Relaxed structures: Sc3Al2N5

One point defect at a time was put into Sc3Al2N5: N vacancy (site 1 of 3); Sc vacancy (site 2 of 2). The perfect cell has 40 atoms. Its lattice was held, and the atoms relaxed.

A neutral N vacancy (site 1 of 3) in Sc3Al2N5 (R-3m), 40-atom cell, relaxed in PBEsol (VASP):
{"group": "R3m", "cell": {"a": 6.121, "c": 37.155}, "sites": [["Al", "3a", 0, 0, 0.3994], ["Al", "3a", 0, 0, 0.6006], ["Al", "9b", 0.0004, 0.5002, 0.6006], ["Al", "9b", 0.0123, 0.5062, 0.3979], ["N", "3a", 0, 0, 0.2984], ["N", "3a", 0, 0, 0.4996], ["N", "3a", 0, 0, 0.7018], ["N", "3a", 0, 0, 0.9044], ["N", "9b", 0.0001, 0.5, 0.2983], ["N", "9b", 0.0001, 0.5, 0.9045], ["N", "9b", 0.0005, 0.5002, 0.0958], ["N", "9b", 0.0032, 0.5016, 0.7028], ["N", "9b", 0.1671, 0.3342, 0.8331], ["Sc", "3a", 0, 0, 0.2016], ["Sc", "3a", 0, 0, 0.7986], ["Sc", "3a", 0, 0, 0], ["Sc", "9b", 0.0011, 0.5005, 0.9992], ["Sc", "9b", 0.1671, 0.3341, 0.5354], ["Sc", "9b", 0.1696, 0.3392, 0.1324]]}

A neutral Sc vacancy (site 2 of 2) in Sc3Al2N5 (R-3m), 40-atom cell, spin-polarized, relaxed in PBEsol (VASP):
{"group": "R-3m", "cell": {"a": 6.121, "c": 37.155}, "sites": [["Al", "6c", 0, 0, 0.3996], ["Al", "18h", 0.0108, 0.5054, 0.603], ["N", "3b", 0, 0, 0.5], ["N", "6c", 0, 0, 0.0961], ["N", "6c", 0, 0, 0.2982], ["N", "9d", 0, 0.5, 0.5], ["N", "18h", 0.0004, 0.5002, 0.0966], ["N", "18h", 0.0095, 0.5048, 0.2962], ["Sc", "6c", 0, 0, 0.203], ["Sc", "9e", 0, 0.5, 0], ["Sc", "18h", 0.0005, 0.5002, 0.7979]]}
